Relaxed structures: MgB2

The amount of Zr in MgB2 was varied, by putting it in place of one Mg atom in cells of 72, 48 and 24 atoms. In each cell the atoms and the lattice relaxed.

MgB2 (P6/mmm), relaxed in r2SCAN+D3(BJ) (our DFT code):
{"group": "P6/mmm", "cell": {"a": 3.058, "c": 3.481}, "sites": [["B", "2d", "1/3", "2/3", 0.5], ["Mg", "1a", 0, 0, 0]]}

Zr substituting for Mg in MgB2 (P6/mmm), 4.17% Zr, relaxed in r2SCAN (our DFT code):
{"group": "R-3m", "cell": {"a": 10.646, "c": 21.096}, "sites": [["B", "36i", 0.0001, 0.3347, 0.9163], ["B", "36i", 0.0002, 0.168, 0.917], ["B", "36i", 0.0002, 0.1671, 0.5833], ["B", "36i", 0.0004, 0.1673, 0.75], ["Mg", "3b", 0, 0, 0.5], ["Mg", "6c", 0, 0, 0.1666], ["Mg", "6c", 0, 0, 0.3333], ["Mg", "9d", 0, 0.5, 0.5], ["Mg", "9e", 0, 0.5, 0], ["Mg", "18h", 0.0002, 0.5001, 0.8333], ["Mg", "18h", 0.0019, 0.501, 0.3333], ["Zr", "3a", 0, 0, 0]]}

Zr substituting for Mg in MgB2 (P6/mmm), 4.17% Zr, relaxed in PBEsol (our DFT code):
{"group": "R-3m", "cell": {"a": 10.626, "c": 21.011}, "sites": [["B", "36i", 0.0001, 0.3346, 0.9163], ["B", "36i", 0.0002, 0.1678, 0.9172], ["B", "36i", 0.0002, 0.167, 0.5833], ["B", "36i", 0.0004, 0.1672, 0.75], ["Mg", "3b", 0, 0, 0.5], ["Mg", "6c", 0, 0, 0.1665], ["Mg", "6c", 0, 0, 0.3333], ["Mg", "9d", 0, 0.5, 0.5], ["Mg", "9e", 0, 0.5, 0], ["Mg", "18h", 0.0003, 0.5001, 0.8332], ["Mg", "18h", 0.0019, 0.501, 0.3333], ["Zr", "3a", 0, 0, 0]]}

Zr substituting for Mg in MgB2 (P6/mmm), 4.17% Zr, relaxed in N12 (VASP):
{"group": "R-3m", "cell": {"a": 10.539, "c": 20.683}, "sites": [["B", "36i", 0.0001, 0.3347, 0.9161], ["B", "36i", 0.0001, 0.1681, 0.9167], ["B", "36i", 0.0003, 0.1668, 0.5833], ["B", "36i", 0.0003, 0.167, 0.75], ["Mg", "3b", 0, 0, 0.5], ["Mg", "6c", 0, 0, 0.1664], ["Mg", "6c", 0, 0, 0.3333], ["Mg", "9d", 0, 0.5, 0.5], ["Mg", "9e", 0, 0.5, 0], ["Mg", "18h", 0.0001, 0.5, 0.8333], ["Mg", "18h", 0.0022, 0.5011, 0.3333], ["Zr", "3a", 0, 0, 0]]}

Zr substituting for Mg in MgB2 (P6/mmm), 4.17% Zr, relaxed in r2SCAN+D3(BJ) (our DFT code):
{"group": "R-3m", "cell": {"a": 10.6, "c": 20.955}, "sites": [["B", "36i", 0.0001, 0.3347, 0.9162], ["B", "36i", 0.0002, 0.1681, 0.9169], ["B", "36i", 0.0002, 0.167, 0.5833], ["B", "36i", 0.0004, 0.1672, 0.75], ["Mg", "3b", 0, 0, 0.5], ["Mg", "6c", 0, 0, 0.1666], ["Mg", "6c", 0, 0, 0.3333], ["Mg", "9d", 0, 0.5, 0.5], ["Mg", "9e", 0, 0.5, 0], ["Mg", "18h", 0.0002, 0.5001, 0.8333], ["Mg", "18h", 0.0019, 0.501, 0.3333], ["Zr", "3a", 0, 0, 0]]}

Zr substituting for Mg in MgB2 (P6/mmm), 4.17% Zr, relaxed in HSE06 (our DFT code):
{"group": "R-3m", "cell": {"a": 10.648, "c": 21.016}, "sites": [["B", "36i", 0.0001, 0.3345, 0.0836], ["B", "36i", 0.0002, 0.1679, 0.9173], ["B", "36i", 0.0003, 0.167, 0.5832], ["B", "36i", 0.0003, 0.167, 0.7502], ["Mg", "3b", 0, 0, 0.5], ["Mg", "6c", 0, 0, 0.1663], ["Mg", "6c", 0, 0, 0.3333], ["Mg", "9d", 0, 0.5, 0.5], ["Mg", "9e", 0, 0.5, 0], ["Mg", "18h", 0.0003, 0.5001, 0.8333], ["Mg", "18h", 0.0019, 0.501, 0.3333], ["Zr", "3a", 0, 0, 0]]}

Zr substituting for Mg in MgB2 (P6/mmm), 4.17% Zr, relaxed in HSEsol (our DFT code):
{"group": "R-3m", "cell": {"a": 10.616, "c": 20.908}, "sites": [["B", "36i", 0.0001, 0.3345, 0.0836], ["B", "36i", 0.0002, 0.1679, 0.9173], ["B", "36i", 0.0003, 0.167, 0.5832], ["B", "36i", 0.0003, 0.167, 0.7502], ["Mg", "3b", 0, 0, 0.5], ["Mg", "6c", 0, 0, 0.1663], ["Mg", "6c", 0, 0, 0.3333], ["Mg", "9d", 0, 0.5, 0.5], ["Mg", "9e", 0, 0.5, 0], ["Mg", "18h", 0.0003, 0.5001, 0.8333], ["Mg", "18h", 0.0019, 0.5009, 0.3333], ["Zr", "3a", 0, 0, 0]]}

Zr substituting for Mg in MgB2 (P6/mmm), 6.25% Zr, relaxed in r2SCAN (our DFT code):
{"group": "Fmmm", "cell": {"a": 10.662, "b": 12.296, "c": 14.068}, "sites": [["B", "16n", 0.1657, 0, 0.3744], ["B", "16n", 0.168, 0, 0.1241], ["B", "32p", 0.0838, 0.1262, 0.1241], ["B", "32p", 0.0839, 0.1247, 0.3745], ["B", "32p", 0.1673, 0.2492, 0.3743], ["Mg", "4b", 0, 0, 0.5], ["Mg", "8c", 0, 0.25, 0.25], ["Mg", "8h", 0, 0.2482, 0.5], ["Mg", "8i", 0, 0, 0.2494], ["Mg", "16k", 0.25, 0.1247, 0.25], ["Mg", "16o", 0.2489, 0.1255, 0.5], ["Zr", "4a", 0, 0, 0]]}

Zr substituting for Mg in MgB2 (P6/mmm), 6.25% Zr, relaxed in PBEsol (our DFT code):
{"group": "Fmmm", "cell": {"a": 10.642, "b": 12.274, "c": 14.002}, "sites": [["B", "16n", 0.1657, 0, 0.3744], ["B", "16n", 0.1679, 0, 0.1239], ["B", "32p", 0.0837, 0.126, 0.1237], ["B", "32p", 0.0838, 0.1248, 0.3745], ["B", "32p", 0.1672, 0.2492, 0.3744], ["Mg", "4b", 0, 0, 0.5], ["Mg", "8c", 0, 0.25, 0.25], ["Mg", "8h", 0, 0.2483, 0.5], ["Mg", "8i", 0, 0, 0.2493], ["Mg", "16k", 0.25, 0.1247, 0.25], ["Mg", "16o", 0.2489, 0.1255, 0.5], ["Zr", "4a", 0, 0, 0]]}

Zr substituting for Mg in MgB2 (P6/mmm), 6.25% Zr, relaxed in N12 (VASP):
{"group": "Fmmm", "cell": {"a": 10.559, "b": 12.179, "c": 13.783}, "sites": [["B", "16n", 0.1657, 0, 0.3743], ["B", "16n", 0.1683, 0, 0.1246], ["B", "32p", 0.0836, 0.1249, 0.3744], ["B", "32p", 0.0838, 0.1263, 0.1244], ["B", "32p", 0.1671, 0.2492, 0.374], ["Mg", "4b", 0, 0, 0.5], ["Mg", "8c", 0, 0.25, 0.25], ["Mg", "8h", 0, 0.2481, 0.5], ["Mg", "8i", 0, 0, 0.2492], ["Mg", "16k", 0.25, 0.1248, 0.25], ["Mg", "16o", 0.2486, 0.1256, 0.5], ["Zr", "4a", 0, 0, 0]]}

Zr substituting for Mg in MgB2 (P6/mmm), 6.25% Zr, relaxed in r2SCAN+D3(BJ) (our DFT code):
{"group": "Fmmm", "cell": {"a": 10.615, "b": 12.242, "c": 13.978}, "sites": [["B", "16n", 0.1657, 0, 0.3744], ["B", "16n", 0.1681, 0, 0.1242], ["B", "32p", 0.0838, 0.1247, 0.3745], ["B", "32p", 0.0839, 0.1263, 0.1242], ["B", "32p", 0.1673, 0.2492, 0.3742], ["Mg", "4b", 0, 0, 0.5], ["Mg", "8c", 0, 0.25, 0.25], ["Mg", "8h", 0, 0.2481, 0.5], ["Mg", "8i", 0, 0, 0.2494], ["Mg", "16k", 0.25, 0.1247, 0.25], ["Mg", "16o", 0.2489, 0.1256, 0.5], ["Zr", "4a", 0, 0, 0]]}

Zr substituting for Mg in MgB2 (P6/mmm), 6.25% Zr, relaxed in HSE06 (our DFT code):
{"group": "Fmmm", "cell": {"a": 10.661, "b": 12.29, "c": 14.024}, "sites": [["B", "16n", 0.1659, 0, 0.3744], ["B", "16n", 0.1679, 0, 0.1235], ["B", "32p", 0.0836, 0.1263, 0.1239], ["B", "32p", 0.0838, 0.1247, 0.3742], ["B", "32p", 0.1673, 0.2492, 0.3744], ["Mg", "4b", 0, 0, 0.5], ["Mg", "8c", 0, 0.25, 0.25], ["Mg", "8h", 0, 0.2479, 0.5], ["Mg", "8i", 0, 0, 0.2493], ["Mg", "16k", 0.25, 0.1247, 0.25], ["Mg", "16o", 0.2489, 0.1255, 0.5], ["Zr", "4a", 0, 0, 0]]}

Zr substituting for Mg in MgB2 (P6/mmm), 6.25% Zr, relaxed in HSEsol (our DFT code):
{"group": "Fmmm", "cell": {"a": 10.63, "b": 12.254, "c": 13.95}, "sites": [["B", "16n", 0.1659, 0, 0.3744], ["B", "16n", 0.1679, 0, 0.1235], ["B", "32p", 0.0836, 0.1262, 0.1238], ["B", "32p", 0.0838, 0.1247, 0.3743], ["B", "32p", 0.1673, 0.2492, 0.3744], ["Mg", "4b", 0, 0, 0.5], ["Mg", "8c", 0, 0.25, 0.25], ["Mg", "8h", 0, 0.2479, 0.5], ["Mg", "8i", 0, 0, 0.2493], ["Mg", "16k", 0.25, 0.1247, 0.25], ["Mg", "16o", 0.249, 0.1255, 0.5], ["Zr", "4a", 0, 0, 0]]}

Zr substituting for Mg in MgB2 (P6/mmm), 12.5% Zr, relaxed in r2SCAN (our DFT code):
{"group": "P6/mmm", "cell": {"a": 6.163, "c": 7.049}, "sites": [["B", "4h", "1/3", "2/3", 0.2512], ["B", "12o", 0.1685, 0.3369, 0.2496], ["Mg", "1b", 0, 0, 0.5], ["Mg", "3f", 0, 0.5, 0], ["Mg", "3g", 0, 0.5, 0.5], ["Zr", "1a", 0, 0, 0]]}

Zr substituting for Mg in MgB2 (P6/mmm), 12.5% Zr, relaxed in PBEsol (our DFT code):
{"group": "P6/mmm", "cell": {"a": 6.15, "c": 7.014}, "sites": [["B", "4h", "1/3", "2/3", 0.2511], ["B", "12o", 0.1682, 0.3363, 0.249], ["Mg", "1b", 0, 0, 0.5], ["Mg", "3f", 0, 0.5, 0], ["Mg", "3g", 0, 0.5, 0.5], ["Zr", "1a", 0, 0, 0]]}

Zr substituting for Mg in MgB2 (P6/mmm), 12.5% Zr, relaxed in LDA (GPAW):
{"group": "P6/mmm", "cell": {"a": 6.092, "c": 6.935}, "sites": [["B", "4h", "1/3", "2/3", 0.2515], ["B", "12o", 0.1682, 0.3364, 0.2492], ["Mg", "1b", 0, 0, 0.5], ["Mg", "3f", 0, 0.5, 0], ["Mg", "3g", 0, 0.5, 0.5], ["Zr", "1a", 0, 0, 0]]}

Zr substituting for Mg in MgB2 (P6/mmm), 12.5% Zr, relaxed in N12 (VASP):
{"group": "P6/mmm", "cell": {"a": 6.103, "c": 6.921}, "sites": [["B", "4h", "1/3", "2/3", 0.252], ["B", "12o", 0.1682, 0.3365, 0.2504], ["Mg", "1b", 0, 0, 0.5], ["Mg", "3f", 0, 0.5, 0], ["Mg", "3g", 0, 0.5, 0.5], ["Zr", "1a", 0, 0, 0]]}

Zr substituting for Mg in MgB2 (P6/mmm), 12.5% Zr, relaxed in r2SCAN+D3(BJ) (our DFT code):
{"group": "P6/mmm", "cell": {"a": 6.137, "c": 7.004}, "sites": [["B", "4h", "1/3", "2/3", 0.2515], ["B", "12o", 0.1685, 0.3369, 0.2498], ["Mg", "1b", 0, 0, 0.5], ["Mg", "3f", 0, 0.5, 0], ["Mg", "3g", 0, 0.5, 0.5], ["Zr", "1a", 0, 0, 0]]}

Zr substituting for Mg in MgB2 (P6/mmm), 12.5% Zr, relaxed in HSE06 (our DFT code):
{"group": "P6/mmm", "cell": {"a": 6.158, "c": 7.028}, "sites": [["B", "4h", "1/3", "2/3", 0.2507], ["B", "12o", 0.1683, 0.3366, 0.2492], ["Mg", "1b", 0, 0, 0.5], ["Mg", "3f", 0, 0.5, 0], ["Mg", "3g", 0, 0.5, 0.5], ["Zr", "1a", 0, 0, 0]]}

Zr substituting for Mg in MgB2 (P6/mmm), 12.5% Zr, relaxed in HSEsol (our DFT code):
{"group": "P6/mmm", "cell": {"a": 6.14, "c": 6.989}, "sites": [["B", "4h", "1/3", "2/3", 0.2507], ["B", "12o", 0.1682, 0.3365, 0.2491], ["Mg", "1b", 0, 0, 0.5], ["Mg", "3f", 0, 0.5, 0], ["Mg", "3g", 0, 0.5, 0.5], ["Zr", "1a", 0, 0, 0]]}
